Relaxed structures: Hf2Pt2S3Se5

One point defect at a time was put into a sheet of Hf2Pt2S3Se5: S-on-Pt antisite; Se vacancy (site 2 of 3); Se vacancy (site 3 of 3). The perfect cell has 36 atoms. Its lattice was held, and the atoms relaxed.

A sheet of Hf2Pt2S3Se5, relaxed in HSE06:
36
Lattice="-10.4471 6.3314 0 -0.4894 -12.5923 0 0 0 16.2706" pbc="T T F"
Se -0.423 -10.404 6.544
Se -5.718 -7.356 6.544
Se -3.742 -4.096 6.544
Se -1.91 -1.072 6.544
Se -9.038 -1.048 6.544
Se -7.062 2.212 6.544
S -7.111 -4.283 6.662
S -10.43 2.025 6.662
S -3.302 2.001 6.662
S -1.984 -7.39 6.933
S -5.304 -1.082 6.933
S -8.623 5.226 6.933
Pt -2.175 -9.446 8.133
Pt -0.25 -6.269 8.133
Pt -7.378 -6.246 8.133
Hf -4.005 -6.165 8.097
Hf -8.776 -3.274 8.111
Hf -1.648 -3.298 8.111
Pt -5.495 -3.138 8.133
Pt -3.569 0.039 8.133
Hf -7.325 0.143 8.097
Hf -0.197 0.119 8.097
Hf -4.967 3.01 8.111
Pt -8.814 3.17 8.133
Se -0.403 -8.349 9.487
S -5.728 -5.121 9.521
Se -3.722 -2.041 9.487
S -9.047 1.187 9.521
S -1.919 1.163 9.521
Se -7.041 4.267 9.487
Se -3.831 -8.36 9.73
Se -9.107 -5.281 9.73
Se -1.98 -5.304 9.73
Se -7.151 -2.052 9.73
Se -5.299 1.004 9.73
Se -10.47 4.256 9.73

A neutral S-on-Pt antisite in a sheet of Hf2Pt2S3Se5, 36-atom cell, relaxed in HSE06:
36
Lattice="-10.4471 6.3314 0 -0.4894 -12.5923 0 0 0 16.2706" pbc="T T F"
Se -5.764 -7.353 6.524
Se -3.843 -4.175 6.462
Se -10.818 -4.041 6.538
Se -1.924 -1.054 6.498
Se -6.951 2.085 6.497
Se -9.016 -1.048 6.575
S -10.556 1.965 6.564
S -3.715 -10.579 6.664
S -7.127 -4.276 6.735
S -1.951 -7.394 6.934
S -9.122 -7.308 6.996
S -5.283 -1.102 6.962
Hf -1.795 -3.404 7.908
Hf -5.027 2.919 7.991
Hf -0.777 -12.391 8.077
Pt -2.127 -9.442 8.144
Hf -4.013 -6.264 8.087
Pt -3.547 0.045 8.131
Pt -10.682 0.088 8.141
Hf -7.318 0.131 8.146
Pt -7.368 -6.22 8.177
Hf -8.783 -3.22 8.194
Pt -5.465 -3.155 8.154
S -8.767 3.505 8.281
Se -7.498 -8.304 9.536
Se -0.395 -8.303 9.545
S -5.695 -5.154 9.535
Se -3.673 -2.029 9.486
S -2.413 -11.411 9.565
S -9.009 1.116 9.599
Se -10.504 4.231 9.598
Se -3.866 -8.404 9.687
Se -9.142 -5.28 9.748
Se -1.999 -5.274 9.685
Se -5.261 1.011 9.735
Se -7.088 -2.061 9.777

A neutral S-on-Pt antisite in a sheet of Hf2Pt2S3Se5, 36-atom cell, relaxed in PBEsol:
36
Lattice="-10.2279 6.1986 0 -0.5627 -12.466 0 0 0 16.2706" pbc="T T F"
Se -1.91 -1.08 6.443
Se -5.678 -7.391 6.521
Se -10.663 -4.07 6.541
Se -3.773 -4.1 6.454
S -10.267 1.932 6.542
S -3.744 -10.491 6.629
S -7.022 -4.311 6.649
Se -8.836 -1.135 6.565
Se -6.886 2.08 6.656
S -9.02 -7.28 6.919
S -1.975 -7.262 6.943
S -5.204 -1.084 6.917
Hf -1.725 -3.353 7.977
Pt -2.189 -9.325 8.138
Pt -7.282 -6.224 8.145
Hf -4.057 -6.143 8.061
Pt -5.442 -3.145 8.136
Pt -3.472 0.041 8.121
Pt -10.459 0.072 8.125
Hf -0.314 0.127 8.056
S -8.55 3.24 8.138
Hf -8.635 -3.364 8.178
Hf -7.2 -0.047 8.204
Hf -4.817 2.86 8.153
Se -7.41 -8.308 9.52
Se -0.412 -8.211 9.501
Se -3.633 -2.048 9.473
S -2.455 -11.274 9.561
S -5.679 -5.096 9.564
Se -0.141 -2.027 9.626
S -8.818 1.174 9.564
Se -2.016 -5.235 9.695
Se -3.842 -8.244 9.753
Se -9.049 -5.338 9.759
Se -7.051 -2.13 9.848
Se -5.168 0.913 9.803

A neutral S-on-Pt antisite in a sheet of Hf2Pt2S3Se5, 36-atom cell, relaxed in r2SCAN:
36
Lattice="-10.4638 6.3415 0 -0.4902 -12.6126 0 0 0 16.2706" pbc="T T F"
Se -5.752 -7.386 6.527
Se -3.831 -4.173 6.468
Se -10.837 -4.058 6.539
Se -1.927 -1.062 6.483
Se -9.015 -1.056 6.574
S -10.554 1.999 6.57
Se -6.996 2.116 6.553
S -3.745 -10.586 6.653
S -7.142 -4.286 6.704
S -1.965 -7.381 6.931
S -5.303 -1.089 6.937
S -9.142 -7.309 6.956
Hf -1.789 -3.386 7.936
Hf -5.011 2.935 8.042
Pt -2.139 -9.446 8.142
Hf -4.035 -6.253 8.088
Pt -5.486 -3.155 8.149
Pt -3.553 0.049 8.129
Pt -10.69 0.103 8.139
Hf -0.281 0.164 8.066
Pt -7.382 -6.24 8.166
Hf -8.797 -3.261 8.176
Hf -7.319 0.096 8.155
S -8.772 3.423 8.243
Se -7.5 -8.331 9.542
Se -0.377 -8.322 9.537
S -5.707 -5.155 9.545
Se -3.68 -2.038 9.497
S -2.402 -11.433 9.558
S -9.006 1.153 9.588
Se -10.543 4.25 9.605
Se -3.872 -8.392 9.706
Se -9.165 -5.294 9.746
Se -2.009 -5.277 9.688
Se -7.131 -2.075 9.785
Se -5.274 1.005 9.753

A neutral Se vacancy (site 2 of 3) in a sheet of Hf2Pt2S3Se5, 36-atom cell, relaxed in HSE06:
35
Lattice="-10.4471 6.3314 0 -0.4894 -12.5923 0 0 0 16.2706" pbc="T T F"
Se -5.625 -7.284 6.627
S -7.15 -4.208 6.623
S -3.378 2 6.566
Se -0.434 -10.37 6.657
S -9.063 -7.36 6.668
S -5.308 -1.12 6.719
Se -1.887 -1.105 6.659
Se -9.024 -0.984 6.67
S -10.576 2.096 6.707
Se -7.159 2.098 6.65
S -2.02 -7.334 6.811
Pt -7.407 -6.21 8.033
Pt -5.611 -3.066 8.029
Pt -3.628 0.051 8.041
Hf -5.08 2.903 8.041
Pt -2.256 -9.402 8.081
Hf -10.73 -6.227 8.098
Pt -0.305 -6.225 8.121
Pt -8.88 3.222 8.073
Hf -8.717 -3.185 8.223
Hf -1.56 -3.11 8.341
Hf -7.011 -0.183 8.274
Hf -3.789 -6.592 8.373
S -5.652 -5.091 9.215
S -1.866 1.115 9.253
S -8.993 1.202 9.303
Se -7.533 -8.306 9.388
Se -0.446 -8.343 9.433
Se -3.808 -2.058 9.373
Se -9.028 -5.26 9.813
Se -2.043 -5.219 9.78
Se -5.23 1.024 9.818
Se -3.916 -8.575 9.881
Se -10.381 4.313 9.881
Se -7.661 -1.82 10.131

A neutral Se vacancy (site 2 of 3) in a sheet of Hf2Pt2S3Se5, 36-atom cell, relaxed in PBEsol:
35
Lattice="-10.2279 6.1986 0 -0.5627 -12.466 0 0 0 16.2706" pbc="T T F"
S -3.31 1.95 6.516
S -8.951 -7.352 6.603
S -7.036 -4.208 6.56
Se -0.478 -10.305 6.662
Se -5.549 -7.234 6.672
S -5.22 -1.17 6.65
Se -1.861 -1.127 6.691
Se -8.884 -1.023 6.689
S -10.388 2.019 6.671
Se -6.984 2.03 6.664
S -2.038 -7.289 6.754
Pt -7.372 -6.162 8.024
Pt -5.564 -3.059 8.021
Pt -3.616 0.052 8.035
Pt -2.308 -9.316 8.07
Hf -10.537 -6.295 8.114
Pt -0.398 -6.131 8.127
Hf -4.914 2.848 8.075
Pt -8.734 3.151 8.066
Hf -8.567 -3.243 8.201
Hf -6.827 -0.236 8.256
Hf -3.678 -6.539 8.391
Hf -1.543 -3.134 8.364
S -5.601 -5.075 9.198
S -1.832 1.075 9.229
S -8.828 1.108 9.286
Se -7.454 -8.258 9.381
Se -0.465 -8.259 9.428
Se -3.777 -2.055 9.379
Se -3.895 -8.493 9.924
Se -8.944 -5.238 9.856
Se -2.083 -5.144 9.885
Se -5.171 1.007 9.868
Se -10.195 4.198 9.923
Se -7.566 -1.843 10.12

A neutral Se vacancy (site 2 of 3) in a sheet of Hf2Pt2S3Se5, 36-atom cell, relaxed in r2SCAN:
35
Lattice="-10.4638 6.3415 0 -0.4902 -12.6126 0 0 0 16.2706" pbc="T T F"
Se -5.626 -7.299 6.632
S -7.168 -4.207 6.604
S -3.395 2.008 6.554
Se -0.425 -10.397 6.657
S -9.088 -7.367 6.654
S -5.327 -1.124 6.698
Se -1.883 -1.111 6.66
Se -9.029 -0.991 6.672
S -10.602 2.103 6.697
Se -7.156 2.097 6.652
S -2.032 -7.342 6.797
Pt -7.426 -6.216 8.033
Pt -5.631 -3.067 8.022
Pt -3.642 0.053 8.04
Hf -5.082 2.908 8.047
Pt -2.26 -9.415 8.085
Hf -10.739 -6.242 8.099
Pt -0.309 -6.235 8.125
Pt -8.896 3.226 8.078
Hf -8.726 -3.193 8.221
Hf -1.559 -3.118 8.343
Hf -7.01 -0.187 8.27
Hf -3.784 -6.602 8.373
S -5.652 -5.096 9.213
S -1.863 1.108 9.258
S -8.996 1.19 9.313
Se -0.43 -8.361 9.448
Se -7.535 -8.322 9.399
Se -3.814 -2.074 9.375
Se -9.054 -5.256 9.819
Se -2.062 -5.216 9.785
Se -5.255 1.031 9.825
Se -3.928 -8.577 9.887
Se -10.411 4.325 9.888
Se -7.67 -1.823 10.131

A neutral Se vacancy (site 3 of 3) in a sheet of Hf2Pt2S3Se5, 36-atom cell, relaxed in HSE06:
35
Lattice="-10.4471 6.3314 0 -0.4894 -12.5923 0 0 0 16.2706" pbc="T T F"
Se -3.797 -4.061 6.491
Se -1.966 -1.039 6.491
Se -0.42 -10.384 6.576
Se -5.734 -7.368 6.576
S -10.399 2.006 6.625
S -3.808 -10.501 6.656
S -7.199 -4.31 6.656
Se -8.965 -1.028 6.707
Se -7.046 2.139 6.707
S -5.24 -1.121 6.773
S -2.016 -7.384 6.924
S -9.132 -7.342 6.924
Hf -1.643 -3.3 7.933
Pt -5.529 -3.1 8.04
Pt -3.619 0.052 8.04
Pt -2.201 -9.429 8.141
Pt -7.404 -6.231 8.141
Pt -0.271 -6.248 8.123
Hf -4.01 -6.13 8.096
Hf -0.23 0.107 8.096
Pt -8.843 3.179 8.123
Hf -5.474 -9.564 8.19
Hf -8.8 -3.267 8.19
Hf -6.963 -0.077 8.248
S -8.969 1.14 9.37
Se -0.434 -8.306 9.504
S -5.732 -5.073 9.491
S -1.964 1.145 9.491
Se -7.093 4.275 9.504
Se -2.023 -5.177 9.678
Se -0.156 -2.096 9.678
Se -3.826 -8.303 9.758
Se -9.155 -5.311 9.758
Se -7.05 -2.156 9.849
Se -5.159 0.963 9.849

A neutral Se vacancy (site 3 of 3) in a sheet of Hf2Pt2S3Se5, 36-atom cell, relaxed in PBEsol:
35
Lattice="-10.2279 6.1986 0 -0.5627 -12.466 0 0 0 16.2706" pbc="T T F"
Se -3.714 -4.04 6.444
Se -1.922 -1.083 6.444
Se -5.648 -7.399 6.537
Se -10.63 -4.082 6.537
S -3.742 -10.441 6.601
S -7.051 -4.363 6.601
Se -8.864 -1.14 6.6
S -10.207 1.917 6.648
Se -6.875 2.141 6.6
S -2.016 -7.299 6.957
S -5.225 -1.103 6.97
S -8.475 5.119 6.957
Hf -1.655 -3.266 7.967
Pt -2.195 -9.37 8.135
Pt -7.285 -6.23 8.135
Hf -4.062 -6.049 8.056
Pt -5.426 -3.17 8.067
Pt -3.485 0.033 8.067
Hf -0.302 0.155 8.056
Pt -0.285 -6.184 8.159
Hf -8.561 -3.331 8.201
Hf -7.225 0.11 8.158
Hf -4.793 2.887 8.201
Pt -8.662 3.068 8.159
Se -0.422 -8.268 9.509
Se -6.878 4.154 9.509
S -5.687 -5.087 9.564
S -8.916 1.134 9.609
S -1.906 1.151 9.564
Se -3.804 -8.214 9.74
Se -9.054 -5.339 9.74
Se -2.056 -5.164 9.684
Se -0.158 -2.032 9.684
Se -6.911 -2.078 9.767
Se -5.14 0.843 9.767

A neutral Se vacancy (site 3 of 3) in a sheet of Hf2Pt2S3Se5, 36-atom cell, relaxed in r2SCAN:
35
Lattice="-10.4638 6.3415 0 -0.4902 -12.6126 0 0 0 16.2706" pbc="T T F"
Se -3.775 -4.076 6.486
Se -1.948 -1.062 6.486
S -3.788 -10.513 6.635
Se -5.717 -7.403 6.559
S -7.202 -4.343 6.635
Se -10.852 -4.071 6.559
Se -9.011 -1.061 6.633
S -10.422 2.013 6.634
Se -7.045 2.185 6.633
S -2.01 -7.379 6.934
S -5.288 -1.098 6.911
S -8.667 5.244 6.934
Hf -1.648 -3.304 7.935
Pt -2.182 -9.45 8.139
Pt -7.401 -6.258 8.139
Pt -0.263 -6.266 8.145
Hf -4.046 -6.127 8.087
Pt -5.517 -3.15 8.061
Pt -3.575 0.054 8.061
Hf -0.255 0.127 8.087
Pt -8.845 3.18 8.145
Hf -8.772 -3.285 8.182
Hf -7.223 0.074 8.19
Hf -4.962 3.002 8.182
Se -0.399 -8.346 9.517
S -5.737 -5.124 9.53
S -9.041 1.176 9.518
S -1.927 1.163 9.53
Se -7.065 4.263 9.517
Se -3.833 -8.319 9.742
Se -9.168 -5.318 9.742
Se -2.032 -5.2 9.675
Se -0.145 -2.086 9.675
Se -7.054 -2.105 9.777
Se -5.213 0.932 9.777
